Relaxed structures: Mg3PN3

Hydrostatic pressure was applied to Mg3PN3. The atoms and the lattice relaxed at each pressure.

Mg3PN3 (P63/mmc), unstable to distortion according to a learned potential, relaxed in r2SCAN (VASP):
{"group": "P6_3/mmc", "cell": {"a": 3.519, "c": 16.884}, "sites": [["Mg", "2b", 0, 0, 0.25], ["Mg", "4f", "1/3", "2/3", 0.1286], ["N", "2c", "1/3", "2/3", 0.25], ["N", "4e", 0, 0, 0.0965], ["P", "2a", 0, 0, 0]]}

Mg3PN3 (P63/mmc), unstable to distortion according to a learned potential, relaxed in PBEsol+D3(BJ) (VASP):
{"group": "P6_3/mmc", "cell": {"a": 3.489, "c": 16.817}, "sites": [["Mg", "2b", 0, 0, 0.25], ["Mg", "4f", "1/3", "2/3", 0.1287], ["N", "2c", "1/3", "2/3", 0.25], ["N", "4e", 0, 0, 0.0972], ["P", "2a", 0, 0, 0]]}

Mg3PN3 (P63/mmc), unstable to distortion according to a learned potential, relaxed in r2SCAN-L (VASP):
{"group": "P6_3/mmc", "cell": {"a": 3.514, "c": 16.896}, "sites": [["Mg", "2b", 0, 0, 0.25], ["Mg", "4f", "1/3", "2/3", 0.129], ["N", "2c", "1/3", "2/3", 0.25], ["N", "4e", 0, 0, 0.0972], ["P", "2a", 0, 0, 0]]}

Mg3PN3 (P63/mmc), unstable to distortion according to a learned potential, relaxed in SCAN (VASP):
{"group": "P6_3/mmc", "cell": {"a": 3.513, "c": 16.85}, "sites": [["Mg", "2b", 0, 0, 0.25], ["Mg", "4f", "1/3", "2/3", 0.1288], ["N", "2c", "1/3", "2/3", 0.25], ["N", "4e", 0, 0, 0.0964], ["P", "2a", 0, 0, 0]]}

Mg3PN3 (P63/mmc), unstable to distortion according to a learned potential, relaxed in CAM-B3LYP (VASP):
{"group": "P6_3/mmc", "cell": {"a": 3.47, "c": 17.105}, "sites": [["Mg", "2b", 0, 0, 0.25], ["Mg", "4f", "1/3", "2/3", 0.1302], ["N", "2c", "1/3", "2/3", 0.25], ["N", "4e", 0, 0, 0.0941], ["P", "2a", 0, 0, 0]]}

Mg3PN3 (P63/mmc), unstable to distortion according to a learned potential, relaxed in AM05 (SIESTA):
{"group": "P6_3/mmc", "cell": {"a": 3.561, "c": 17.01}, "sites": [["Mg", "2b", 0, 0, 0.25], ["Mg", "4f", "1/3", "2/3", 0.1283], ["N", "2c", "1/3", "2/3", 0.25], ["N", "4e", 0, 0, 0.0975], ["P", "2a", 0, 0, 0]]}

Mg3PN3 (P63/mmc), at 1.5 GPa, relaxed in r2SCAN (VASP):
{"group": "P6_3/mmc", "cell": {"a": 3.501, "c": 16.832}, "sites": [["Mg", "2b", 0, 0, 0.25], ["Mg", "4f", "1/3", "2/3", 0.1287], ["N", "2c", "1/3", "2/3", 0.25], ["N", "4e", 0, 0, 0.0967], ["P", "2a", 0, 0, 0]]}

Mg3PN3 (P63/mmc), at 1.5 GPa, relaxed in PBEsol (Quantum ESPRESSO):
{"group": "P6_3/mmc", "cell": {"a": 3.508, "c": 16.885}, "sites": [["Mg", "2b", 0, 0, 0.25], ["Mg", "4f", "1/3", "2/3", 0.1287], ["N", "2c", "1/3", "2/3", 0.25], ["N", "4e", 0, 0, 0.097], ["P", "2a", 0, 0, 0]]}

Mg3PN3 (P63/mmc), at 1.5 GPa, relaxed in PBEsol+D3(BJ) (VASP):
{"group": "P6_3/mmc", "cell": {"a": 3.471, "c": 16.759}, "sites": [["Mg", "2b", 0, 0, 0.25], ["Mg", "4f", "1/3", "2/3", 0.1287], ["N", "2c", "1/3", "2/3", 0.25], ["N", "4e", 0, 0, 0.0974], ["P", "2a", 0, 0, 0]]}

Mg3PN3 (P63/mmc), at 1.5 GPa, relaxed in r2SCAN-L (VASP):
{"group": "P6_3/mmc", "cell": {"a": 3.495, "c": 16.839}, "sites": [["Mg", "2b", 0, 0, 0.25], ["Mg", "4f", "1/3", "2/3", 0.129], ["N", "2c", "1/3", "2/3", 0.25], ["N", "4e", 0, 0, 0.0974], ["P", "2a", 0, 0, 0]]}

Mg3PN3 (P63/mmc), at 1.5 GPa, relaxed in SCAN (VASP):
{"group": "P6_3/mmc", "cell": {"a": 3.493, "c": 16.823}, "sites": [["Mg", "2b", 0, 0, 0.25], ["Mg", "4f", "1/3", "2/3", 0.1287], ["N", "2c", "1/3", "2/3", 0.25], ["N", "4e", 0, 0, 0.0964], ["P", "2a", 0, 0, 0]]}

Mg3PN3 (P63/mmc), at 1.5 GPa, relaxed in HSE06 (VASP):
{"group": "P6_3/mmc", "cell": {"a": 3.488, "c": 16.922}, "sites": [["Mg", "2b", 0, 0, 0.25], ["Mg", "4f", "1/3", "2/3", 0.1292], ["N", "2c", "1/3", "2/3", 0.25], ["N", "4e", 0, 0, 0.0953], ["P", "2a", 0, 0, 0]]}

Mg3PN3 (P63/mmc), at 1.5 GPa, relaxed in AM05 (SIESTA):
{"group": "P6_3/mmc", "cell": {"a": 3.54, "c": 16.948}, "sites": [["Mg", "2b", 0, 0, 0.25], ["Mg", "4f", "1/3", "2/3", 0.1283], ["N", "2c", "1/3", "2/3", 0.25], ["N", "4e", 0, 0, 0.0977], ["P", "2a", 0, 0, 0]]}

Mg3PN3 (P63/mmc), at 3 GPa, relaxed in r2SCAN (VASP):
{"group": "P6_3/mmc", "cell": {"a": 3.483, "c": 16.783}, "sites": [["Mg", "2b", 0, 0, 0.25], ["Mg", "4f", "1/3", "2/3", 0.1288], ["N", "2c", "1/3", "2/3", 0.25], ["N", "4e", 0, 0, 0.0968], ["P", "2a", 0, 0, 0]]}

Mg3PN3 (P63/mmc), at 3 GPa, relaxed in PBEsol (Quantum ESPRESSO):
{"group": "P6_3/mmc", "cell": {"a": 3.489, "c": 16.828}, "sites": [["Mg", "2b", 0, 0, 0.25], ["Mg", "4f", "1/3", "2/3", 0.1287], ["N", "2c", "1/3", "2/3", 0.25], ["N", "4e", 0, 0, 0.0972], ["P", "2a", 0, 0, 0]]}

Mg3PN3 (P63/mmc), at 3 GPa, relaxed in PBEsol+D3(BJ) (VASP):
{"group": "P6_3/mmc", "cell": {"a": 3.455, "c": 16.704}, "sites": [["Mg", "2b", 0, 0, 0.25], ["Mg", "4f", "1/3", "2/3", 0.1287], ["N", "2c", "1/3", "2/3", 0.25], ["N", "4e", 0, 0, 0.0976], ["P", "2a", 0, 0, 0]]}

Mg3PN3 (P63/mmc), at 3 GPa, relaxed in r2SCAN-L (VASP):
{"group": "P6_3/mmc", "cell": {"a": 3.477, "c": 16.788}, "sites": [["Mg", "2b", 0, 0, 0.25], ["Mg", "4f", "1/3", "2/3", 0.129], ["N", "2c", "1/3", "2/3", 0.25], ["N", "4e", 0, 0, 0.0975], ["P", "2a", 0, 0, 0]]}

Mg3PN3 (P63/mmc), at 3 GPa, relaxed in SCAN (VASP):
{"group": "P6_3/mmc", "cell": {"a": 3.476, "c": 16.777}, "sites": [["Mg", "2b", 0, 0, 0.25], ["Mg", "4f", "1/3", "2/3", 0.1288], ["N", "2c", "1/3", "2/3", 0.25], ["N", "4e", 0, 0, 0.0965], ["P", "2a", 0, 0, 0]]}

Mg3PN3 (P63/mmc), at 3 GPa, relaxed in HSE06 (VASP):
{"group": "P6_3/mmc", "cell": {"a": 3.469, "c": 16.875}, "sites": [["Mg", "2b", 0, 0, 0.25], ["Mg", "4f", "1/3", "2/3", 0.1292], ["N", "2c", "1/3", "2/3", 0.25], ["N", "4e", 0, 0, 0.0954], ["P", "2a", 0, 0, 0]]}

Mg3PN3 (P63/mmc), at 3 GPa, relaxed in AM05 (SIESTA):
{"group": "P6_3/mmc", "cell": {"a": 3.521, "c": 16.893}, "sites": [["Mg", "2b", 0, 0, 0.25], ["Mg", "4f", "1/3", "2/3", 0.1283], ["N", "2c", "1/3", "2/3", 0.25], ["N", "4e", 0, 0, 0.0979], ["P", "2a", 0, 0, 0]]}

Mg3PN3 (P63/mmc), at 4.5 GPa, relaxed in r2SCAN (VASP):
{"group": "P6_3/mmc", "cell": {"a": 3.467, "c": 16.734}, "sites": [["Mg", "2b", 0, 0, 0.25], ["Mg", "4f", "1/3", "2/3", 0.1288], ["N", "2c", "1/3", "2/3", 0.25], ["N", "4e", 0, 0, 0.097], ["P", "2a", 0, 0, 0]]}

Mg3PN3 (P63/mmc), at 4.5 GPa, relaxed in PBEsol (Quantum ESPRESSO):
{"group": "P6_3/mmc", "cell": {"a": 3.472, "c": 16.774}, "sites": [["Mg", "2b", 0, 0, 0.25], ["Mg", "4f", "1/3", "2/3", 0.1288], ["N", "2c", "1/3", "2/3", 0.25], ["N", "4e", 0, 0, 0.0974], ["P", "2a", 0, 0, 0]]}

Mg3PN3 (P63/mmc), at 4.5 GPa, relaxed in PBEsol+D3(BJ) (VASP):
{"group": "P6_3/mmc", "cell": {"a": 3.439, "c": 16.652}, "sites": [["Mg", "2b", 0, 0, 0.25], ["Mg", "4f", "1/3", "2/3", 0.1288], ["N", "2c", "1/3", "2/3", 0.25], ["N", "4e", 0, 0, 0.0978], ["P", "2a", 0, 0, 0]]}

Mg3PN3 (P63/mmc), at 4.5 GPa, relaxed in r2SCAN-L (VASP):
{"group": "P6_3/mmc", "cell": {"a": 3.461, "c": 16.739}, "sites": [["Mg", "2b", 0, 0, 0.25], ["Mg", "4f", "1/3", "2/3", 0.1291], ["N", "2c", "1/3", "2/3", 0.25], ["N", "4e", 0, 0, 0.0977], ["P", "2a", 0, 0, 0]]}

Mg3PN3 (P63/mmc), at 4.5 GPa, relaxed in SCAN (VASP):
{"group": "P6_3/mmc", "cell": {"a": 3.46, "c": 16.723}, "sites": [["Mg", "2b", 0, 0, 0.25], ["Mg", "4f", "1/3", "2/3", 0.1288], ["N", "2c", "1/3", "2/3", 0.25], ["N", "4e", 0, 0, 0.0967], ["P", "2a", 0, 0, 0]]}

Mg3PN3 (P63/mmc), at 4.5 GPa, relaxed in CAM-B3LYP (VASP):
{"group": "P6_3/mmc", "cell": {"a": 3.421, "c": 16.96}, "sites": [["Mg", "2b", 0, 0, 0.25], ["Mg", "4f", "1/3", "2/3", 0.1305], ["N", "2c", "1/3", "2/3", 0.25], ["N", "4e", 0, 0, 0.0945], ["P", "2a", 0, 0, 0]]}

Mg3PN3 (P63/mmc), at 4.5 GPa, relaxed in HSE06 (VASP):
{"group": "P6_3/mmc", "cell": {"a": 3.453, "c": 16.83}, "sites": [["Mg", "2b", 0, 0, 0.25], ["Mg", "4f", "1/3", "2/3", 0.1293], ["N", "2c", "1/3", "2/3", 0.25], ["N", "4e", 0, 0, 0.0956], ["P", "2a", 0, 0, 0]]}

Mg3PN3 (P63/mmc), at 4.5 GPa, relaxed in AM05 (SIESTA):
{"group": "P6_3/mmc", "cell": {"a": 3.502, "c": 16.838}, "sites": [["Mg", "2b", 0, 0, 0.25], ["Mg", "4f", "1/3", "2/3", 0.1284], ["N", "2c", "1/3", "2/3", 0.25], ["N", "4e", 0, 0, 0.098], ["P", "2a", 0, 0, 0]]}

Mg3PN3 (P63/mmc), at 6 GPa, relaxed in r2SCAN (VASP):
{"group": "P6_3/mmc", "cell": {"a": 3.452, "c": 16.685}, "sites": [["Mg", "2b", 0, 0, 0.25], ["Mg", "4f", "1/3", "2/3", 0.1289], ["N", "2c", "1/3", "2/3", 0.25], ["N", "4e", 0, 0, 0.0971], ["P", "2a", 0, 0, 0]]}

Mg3PN3 (P63/mmc), at 6 GPa, relaxed in PBEsol (Quantum ESPRESSO):
{"group": "P6_3/mmc", "cell": {"a": 3.456, "c": 16.721}, "sites": [["Mg", "2b", 0, 0, 0.25], ["Mg", "4f", "1/3", "2/3", 0.1288], ["N", "2c", "1/3", "2/3", 0.25], ["N", "4e", 0, 0, 0.0976], ["P", "2a", 0, 0, 0]]}

Mg3PN3 (P63/mmc), at 6 GPa, relaxed in PBEsol+D3(BJ) (VASP):
{"group": "P6_3/mmc", "cell": {"a": 3.425, "c": 16.602}, "sites": [["Mg", "2b", 0, 0, 0.25], ["Mg", "4f", "1/3", "2/3", 0.1288], ["N", "2c", "1/3", "2/3", 0.25], ["N", "4e", 0, 0, 0.0979], ["P", "2a", 0, 0, 0]]}

Mg3PN3 (P63/mmc), at 6 GPa, relaxed in r2SCAN-L (VASP):
{"group": "P6_3/mmc", "cell": {"a": 3.446, "c": 16.69}, "sites": [["Mg", "2b", 0, 0, 0.25], ["Mg", "4f", "1/3", "2/3", 0.1291], ["N", "2c", "1/3", "2/3", 0.25], ["N", "4e", 0, 0, 0.0978], ["P", "2a", 0, 0, 0]]}

Mg3PN3 (P63/mmc), at 6 GPa, relaxed in SCAN (VASP):
{"group": "P6_3/mmc", "cell": {"a": 3.446, "c": 16.67}, "sites": [["Mg", "2b", 0, 0, 0.25], ["Mg", "4f", "1/3", "2/3", 0.1288], ["N", "2c", "1/3", "2/3", 0.25], ["N", "4e", 0, 0, 0.0969], ["P", "2a", 0, 0, 0]]}

Mg3PN3 (P63/mmc), at 6 GPa, relaxed in HSE06 (VASP):
{"group": "P6_3/mmc", "cell": {"a": 3.438, "c": 16.784}, "sites": [["Mg", "2b", 0, 0, 0.25], ["Mg", "4f", "1/3", "2/3", 0.1294], ["N", "2c", "1/3", "2/3", 0.25], ["N", "4e", 0, 0, 0.0957], ["P", "2a", 0, 0, 0]]}

Mg3PN3 (P63/mmc), at 6 GPa, relaxed in AM05 (SIESTA):
{"group": "P6_3/mmc", "cell": {"a": 3.484, "c": 16.787}, "sites": [["Mg", "2b", 0, 0, 0.25], ["Mg", "4f", "1/3", "2/3", 0.1284], ["N", "2c", "1/3", "2/3", 0.25], ["N", "4e", 0, 0, 0.0982], ["P", "2a", 0, 0, 0]]}
